Relaxed structures: MoVSeTe3

In MoVSeTe3, one Te atom in 12 (site 1 of 3) was replaced by P, Br or Sb. All runs used one cell of 24 atoms, in which the atoms and the lattice relaxed.

MoVSeTe3 (P3m1), spin-polarized, relaxed in r2SCAN+D3(BJ) (VASP):
{"group": "P3m1", "cell": {"a": 3.512, "c": 13.599}, "sites": [["Mo", "1a", 0, 0, 0.7435], ["Se", "1a", 0, 0, 0.3726], ["Te", "1a", 0, 0, 0.1318], ["Te", "1c", "2/3", "1/3", 0.611], ["Te", "1c", "2/3", "1/3", 0.8763], ["V", "1c", "2/3", "1/3", 0.2648]]}

P substituting for Te (site 1 of 3) in MoVSeTe3 (P3m1), 1 in 12, spin-polarized, relaxed in r2SCAN+D3(BJ) (VASP):
{"group": "P3m1", "cell": {"a": 7.004, "c": 13.391}, "sites": [["Mo", "1b", "1/3", "2/3", 0.2494], ["Mo", "3d", 0.3219, 0.161, 0.2497], ["P", "1a", 0, 0, 0.1486], ["Se", "1b", "1/3", "2/3", 0.629], ["Se", "3d", 0.3345, 0.1672, 0.6282], ["Te", "1a", 0, 0, 0.3921], ["Te", "1b", "1/3", "2/3", 0.873], ["Te", "3d", 0.0007, 0.5004, 0.3843], ["Te", "3d", 0.3302, 0.1651, 0.8731], ["Te", "3d", 0.5009, 0.0018, 0.1166], ["V", "1a", 0, 0, 0.7362], ["V", "3d", 0.5002, 0.0004, 0.7388]]}

P substituting for Te (site 1 of 3) in MoVSeTe3 (P3m1), 1 in 12, spin-polarized, relaxed in rev-vdW-DF2 (VASP):
{"group": "P3m1", "cell": {"a": 6.975, "c": 13.336}, "sites": [["Mo", "1b", "1/3", "2/3", 0.2498], ["Mo", "3d", 0.3225, 0.1613, 0.2499], ["P", "1a", 0, 0, 0.1454], ["Se", "1b", "1/3", "2/3", 0.6275], ["Se", "3d", 0.3343, 0.1671, 0.627], ["Te", "1a", 0, 0, 0.3941], ["Te", "1b", "1/3", "2/3", 0.874], ["Te", "3d", 0.0005, 0.5003, 0.387], ["Te", "3d", 0.3304, 0.1652, 0.8745], ["Te", "3d", 0.5008, 0.0017, 0.1145], ["V", "1a", 0, 0, 0.7362], ["V", "3d", 0.5002, 0.0005, 0.7382]]}

Br substituting for Te (site 1 of 3) in MoVSeTe3 (P3m1), 1 in 12, spin-polarized, relaxed in r2SCAN+D3(BJ) (VASP):
{"group": "P3m1", "cell": {"a": 7.021, "c": 13.461}, "sites": [["Br", "1a", 0, 0, 0.1303], ["Mo", "1b", "1/3", "2/3", 0.2557], ["Mo", "3d", 0.3297, 0.1648, 0.2545], ["Se", "1b", "1/3", "2/3", 0.6265], ["Se", "3d", 0.3335, 0.1667, 0.6268], ["Te", "1a", 0, 0, 0.392], ["Te", "1b", "1/3", "2/3", 0.8695], ["Te", "3d", 0.0006, 0.5003, 0.1207], ["Te", "3d", 0.3325, 0.1662, 0.8697], ["Te", "3d", 0.5017, 0.0033, 0.3891], ["V", "1a", 0, 0, 0.7356], ["V", "3d", 0.0001, 0.5, 0.7361]]}

Br substituting for Te (site 1 of 3) in MoVSeTe3 (P3m1), 1 in 12, spin-polarized, relaxed in rev-vdW-DF2 (VASP):
{"group": "P3m1", "cell": {"a": 6.962, "c": 13.399}, "sites": [["Br", "1a", 0, 0, 0.1298], ["Mo", "1b", "1/3", "2/3", 0.2561], ["Mo", "3d", 0.3298, 0.1649, 0.2549], ["Se", "1b", "1/3", "2/3", 0.6247], ["Se", "3d", 0.3336, 0.1668, 0.625], ["Te", "1a", 0, 0, 0.3957], ["Te", "1b", "1/3", "2/3", 0.87], ["Te", "3d", 0.0005, 0.5003, 0.1179], ["Te", "3d", 0.3324, 0.1662, 0.8703], ["Te", "3d", 0.5014, 0.0028, 0.3927], ["V", "1a", 0, 0, 0.7348], ["V", "3d", 0.5001, 0.0001, 0.7354]]}

Sb substituting for Te (site 1 of 3) in MoVSeTe3 (P3m1), 1 in 12, spin-polarized, relaxed in r2SCAN+D3(BJ) (VASP):
{"group": "P3m1", "cell": {"a": 7.047, "c": 13.309}, "sites": [["Mo", "1b", "1/3", "2/3", 0.2526], ["Mo", "3d", 0.3321, 0.166, 0.2532], ["Sb", "1a", 0, 0, 0.1148], ["Se", "1b", "1/3", "2/3", 0.6289], ["Se", "3d", 0.3333, 0.1667, 0.6289], ["Te", "1a", 0, 0, 0.3877], ["Te", "1b", "1/3", "2/3", 0.8733], ["Te", "3d", 0.0005, 0.5003, 0.3881], ["Te", "3d", 0.3324, 0.1662, 0.8737], ["Te", "3d", 0.5002, 0.0005, 0.119], ["V", "1a", 0, 0, 0.7385], ["V", "3d", 0.5, 0.0001, 0.7385]]}

Sb substituting for Te (site 1 of 3) in MoVSeTe3 (P3m1), 1 in 12, spin-polarized, relaxed in rev-vdW-DF2 (VASP):
{"group": "P3m1", "cell": {"a": 7.001, "c": 13.317}, "sites": [["Mo", "1b", "1/3", "2/3", 0.2528], ["Mo", "3d", 0.3302, 0.1651, 0.2534], ["Sb", "1a", 0, 0, 0.1107], ["Se", "1b", "1/3", "2/3", 0.6278], ["Se", "3d", 0.3334, 0.1667, 0.6279], ["Te", "1a", 0, 0, 0.391], ["Te", "1b", "1/3", "2/3", 0.8744], ["Te", "3d", 0.3325, 0.1662, 0.8746], ["Te", "3d", 0.5, 0.0001, 0.3903], ["Te", "3d", 0.5002, 0.0005, 0.1169], ["V", "1a", 0, 0, 0.7383], ["V", "3d", 0.5, 0, 0.7385]]}
